Computed properties of Li2ZnSnS4 (Pmn21)

Li2ZnSnS4 was modelled from Cu2ZnSnS4 (I-4) by replacing Cu by Li, then relaxing it anew from a structure of space group Pmn21.

Method
Structure relaxed by PBE in the program GPAW. Also run on that structure: the hybrid HSE06@PBE (GPAW). Relaxed separately: the machine-learned potential MACE-MPA-0.

Computing times, on virtual CPUs of a shared server
Method | k-points | One run
PBE (GPAW) | 3×4×4 | 1.7 min on 8 CPUs
SCAN (VASP) | 3×4×4 | not given
HSE06@PBE (GPAW) | 2×2×2 | 2.5 min on 4 CPUs
MACE-MPA-0 | n/a | 1 s on 1 CPU
One run is the wall time to compute the 16-atom cell from scratch, at fixed geometry with those k-points, plus any analysis of its bands, orbitals and charges, which differs between methods.

The formation energy's elemental references include the S8 molecule.

Structure
The crystal is orthorhombic (Pmn21). Its primitive cell in extended XYZ format, in Å:
16
Lattice="7.7515 0 0 0 7.0056 0 0 0 6.4515" pbc="T T T"
S 1.904 2.314 0.773
S 5.848 2.314 0.773
S 1.972 4.692 3.998
S 5.779 4.692 3.998
S 3.876 1.116 4.025
S 0 5.89 0.799
S 3.876 5.864 0.877
S 0 1.142 4.103
Li 1.932 2.333 3.235
Li 5.819 2.333 3.235
Li 1.943 4.673 0.009
Li 5.808 4.673 0.009
Zn 3.876 5.909 3.243
Zn 0 1.097 0.018
Sn 3.876 1.11 0.002
Sn 0 5.895 3.228

Properties
Property | Method and value
Band gap (eV) | PBE gives 1.83, HSE06@PBE gives 2.84
Formation energy (eV/atom) | PBE gives −0.913, MACE-MPA-0 gives −0.905
Volume per atom (Å³) | PBE gives 21.90, MACE-MPA-0 gives 21.91
Bulk modulus (GPa) | MACE-MPA-0 gives 40
Harmonic-mean electron mass (m_e) | PBE gives 0.290
Harmonic-mean hole mass (m_e) | PBE gives 0.76

In PBE the gap is direct; the valence edge is mainly S p; the conduction edge is mainly S p, Sn s and S s.

Stability
At 0 K, MACE-MPA-0 finds no imaginary vibration in a supercell of 64 atoms. In PBE another structure, of space group I-4, lies 5 meV/atom lower.